Relaxed structures: Mg2CdZn2O5

One point defect at a time was put into Mg2CdZn2O5: Cd-on-Mg antisite; H interstitial. The perfect cell has 40 atoms. Its lattice was held, and the atoms relaxed.

Mg2CdZn2O5 (R-3m), relaxed in r2SCAN+D3(BJ):
{"group": "R-3m", "cell": {"a": 3.045, "c": 37.614}, "sites": [["Cd", "3a", 0, 0, 0], ["Mg", "6c", 0, 0, 0.4039], ["O", "3b", 0, 0, 0.5], ["O", "6c", 0, 0, 0.1017], ["O", "6c", 0, 0, 0.2934], ["Zn", "6c", 0, 0, 0.1989]]}

A neutral Cd-on-Mg antisite in Mg2CdZn2O5 (R-3m), 40-atom cell, relaxed in r2SCAN:
{"group": "R3m", "cell": {"a": 6.116, "c": 37.765}, "sites": [["Cd", "3a", 0, 0, 0.4975], ["Cd", "3a", 0, 0, 0.9039], ["Cd", "9b", 0.1676, 0.3352, 0.8328], ["Mg", "3a", 0, 0, 0.0958], ["Mg", "9b", 0.1667, 0.3333, 0.2372], ["Mg", "9b", 0.167, 0.3339, 0.4292], ["O", "3a", 0, 0, 0.2068], ["O", "3a", 0, 0, 0.3983], ["O", "3a", 0, 0, 0.6017], ["O", "3a", 0, 0, 0.7933], ["O", "3a", 0, 0, 0], ["O", "9b", 0.0025, 0.5013, 0.7926], ["O", "9b", 0.0171, 0.5085, 0.2044], ["O", "9b", 0.1668, 0.3336, 0.7316], ["O", "9b", 0.1679, 0.3359, 0.3343], ["O", "9b", 0.1748, 0.3497, 0.9371], ["Zn", "3a", 0, 0, 0.3027], ["Zn", "3a", 0, 0, 0.6994], ["Zn", "9b", 0.0003, 0.5002, 0.6992], ["Zn", "9b", 0.0023, 0.5011, 0.3019]]}

A neutral Cd-on-Mg antisite in Mg2CdZn2O5 (R-3m), 40-atom cell, relaxed in PBEsol:
{"group": "R3m", "cell": {"a": 6.12, "c": 37.694}, "sites": [["Cd", "3a", 0, 0, 0.0025], ["Cd", "3a", 0, 0, 0.5962], ["Cd", "9b", 0.0019, 0.501, 0.0005], ["Mg", "3a", 0, 0, 0.4042], ["Mg", "9b", 0.0006, 0.5003, 0.4041], ["Mg", "9b", 0.1667, 0.3334, 0.9295], ["O", "3a", 0, 0, 0.1018], ["O", "3a", 0, 0, 0.2932], ["O", "3a", 0, 0, 0.5], ["O", "3a", 0, 0, 0.7067], ["O", "3a", 0, 0, 0.8982], ["O", "9b", 0.0003, 0.5001, 0.1018], ["O", "9b", 0.0026, 0.5013, 0.4991], ["O", "9b", 0.0161, 0.5081, 0.8961], ["O", "9b", 0.168, 0.3359, 0.0407], ["O", "9b", 0.1751, 0.3502, 0.629], ["Zn", "3a", 0, 0, 0.1971], ["Zn", "3a", 0, 0, 0.8006], ["Zn", "9b", 0.1669, 0.3338, 0.1341], ["Zn", "9b", 0.1677, 0.3355, 0.5314]]}

A neutral Cd-on-Mg antisite in Mg2CdZn2O5 (R-3m), 40-atom cell, relaxed in r2SCAN+D3(BJ):
{"group": "R3m", "cell": {"a": 6.089, "c": 37.614}, "sites": [["Cd", "3a", 0, 0, 0.0961], ["Cd", "3a", 0, 0, 0.5025], ["Cd", "9b", 0.0019, 0.501, 0.5006], ["Mg", "3a", 0, 0, 0.9043], ["Mg", "9b", 0.0006, 0.5003, 0.9042], ["Mg", "9b", 0.1667, 0.3333, 0.4295], ["O", "3a", 0, 0, 0], ["O", "3a", 0, 0, 0.2068], ["O", "3a", 0, 0, 0.3983], ["O", "3a", 0, 0, 0.6017], ["O", "3a", 0, 0, 0.7932], ["O", "9b", 0.0002, 0.5001, 0.6017], ["O", "9b", 0.0026, 0.5013, 0.9991], ["O", "9b", 0.0165, 0.5083, 0.3962], ["O", "9b", 0.168, 0.336, 0.5408], ["O", "9b", 0.1754, 0.3507, 0.1289], ["Zn", "3a", 0, 0, 0.3006], ["Zn", "3a", 0, 0, 0.6972], ["Zn", "9b", 0.1669, 0.3337, 0.6341], ["Zn", "9b", 0.1678, 0.3356, 0.0314]]}

A neutral H interstitial in Mg2CdZn2O5 (R-3m), 40-atom cell, relaxed in r2SCAN:
41
Lattice="-3.0578 5.2963 0 -6.1156 0 0 3.0578 -1.7654 12.5883" pbc="T T T"
O -4.586 0.925 1.508
O -1.517 0.922 1.512
O -6.106 3.566 1.512
O -3.041 3.564 1.518
Mg -6.104 1.802 2.616
Mg -3.05 1.815 2.586
Mg -7.646 4.447 2.586
Mg -4.557 4.439 2.569
O 0.005 0.033 3.841
O -3.071 0.05 3.753
O -4.575 2.692 3.841
O -1.476 2.66 3.858
Zn -1.602 0.809 4.924
Zn -6.051 3.696 4.924
Zn -4.534 0.895 4.971
Zn -3.003 3.542 5.064
H -0.533 2.116 6.063
O -1.475 -0.871 6.257
O -2.919 1.766 6.254
O -7.538 4.358 6.254
O -5.843 1.651 6.351
Zn -3.063 0.046 7.489
Zn -0.027 0.006 7.562
Zn -4.569 2.733 7.562
Zn -1.652 2.762 7.646
O -4.582 0.923 8.711
O -1.535 0.945 8.706
O -6.135 3.569 8.706
O -3.1 3.598 8.753
Mg -1.551 -0.827 9.947
Mg -0.007 1.812 9.922
Mg 1.53 -0.817 9.951
Mg -3.077 1.796 9.951
O -3.062 0.046 11.033
O -0.008 0.052 11.029
O -4.599 2.694 11.029
O -1.54 2.698 11.02
Cd -3.059 -1.725 12.559
Cd -0.001 -1.722 12.56
Cd -4.585 0.925 12.565
Cd -1.528 0.928 12.559

A neutral H interstitial in Mg2CdZn2O5 (R-3m), 40-atom cell, relaxed in PBEsol:
41
Lattice="-3.0598 5.2997 0 -6.1195 0 0 3.0598 -1.7666 12.5646" pbc="T T T"
O -4.592 0.928 1.497
O -1.521 0.924 1.498
O -6.113 3.569 1.498
O -3.046 3.568 1.505
Mg -6.112 1.805 2.608
Mg -3.053 1.819 2.578
Mg -7.655 4.449 2.578
Mg -4.563 4.444 2.56
O -3.077 0.053 3.737
O 0 0.035 3.832
O -4.583 2.697 3.832
O -1.482 2.665 3.842
Zn -1.604 0.807 4.912
Zn -6.053 3.7 4.912
Zn -4.536 0.896 4.956
Zn -3.001 3.542 5.057
H -0.511 2.105 6.054
O -2.893 1.755 6.236
O -7.519 4.342 6.236
O -4.519 4.419 6.248
O -5.811 1.631 6.35
Zn -3.073 0.051 7.475
Zn -0.04 0.011 7.555
Zn -4.582 2.743 7.555
Zn -1.66 2.768 7.625
O -4.585 0.924 8.701
O -1.54 0.948 8.695
O -6.144 3.574 8.695
O -3.105 3.602 8.741
Mg -1.557 -0.825 9.933
Mg 1.529 -0.816 9.935
Mg -3.081 1.799 9.935
Mg -0.01 1.815 9.906
O -3.067 0.047 11.023
O -0.012 0.054 11.017
O -4.605 2.698 11.017
O -1.544 2.701 11.009
Cd -3.064 -1.724 12.535
Cd -0.004 -1.721 12.537
Cd -4.591 0.927 12.54
Cd -1.532 0.93 12.535

A neutral H interstitial in Mg2CdZn2O5 (R-3m), 40-atom cell, relaxed in r2SCAN+D3(BJ):
41
Lattice="-3.0446 5.2734 0 -6.0892 0 0 3.0446 -1.7578 12.5381" pbc="T T T"
O -4.564 0.92 1.504
O -1.508 0.917 1.509
O -6.078 3.549 1.509
O -3.026 3.547 1.514
Mg -6.075 1.792 2.608
Mg -3.035 1.806 2.579
Mg -7.611 4.426 2.579
Mg -4.536 4.419 2.561
O -3.055 0.049 3.738
O 0.009 0.03 3.825
O -1.466 2.647 3.847
O -4.552 2.678 3.825
Zn -1.592 0.805 4.906
Zn -6.023 3.678 4.906
Zn -4.513 0.891 4.956
Zn -2.991 3.528 5.041
H -0.554 2.121 6.034
O -1.475 -0.864 6.232
O -2.918 1.762 6.232
O -7.515 4.347 6.232
O -5.836 1.655 6.319
Zn -3.047 0.044 7.461
Zn -0.021 0.005 7.527
Zn -4.545 2.717 7.527
Zn -1.641 2.748 7.618
O -4.563 0.92 8.673
O -1.527 0.939 8.67
O -6.107 3.554 8.67
O -3.085 3.582 8.72
Mg -1.543 -0.824 9.904
Mg 1.524 -0.814 9.909
Mg -3.062 1.789 9.909
Mg -0.005 1.804 9.881
O -3.048 0.045 10.985
O -0.007 0.051 10.983
O -4.578 2.682 10.983
O -1.532 2.685 10.973
Cd -3.045 -1.718 12.508
Cd 0.001 -1.716 12.511
Cd -4.564 0.92 12.515
Cd -1.52 0.923 12.508
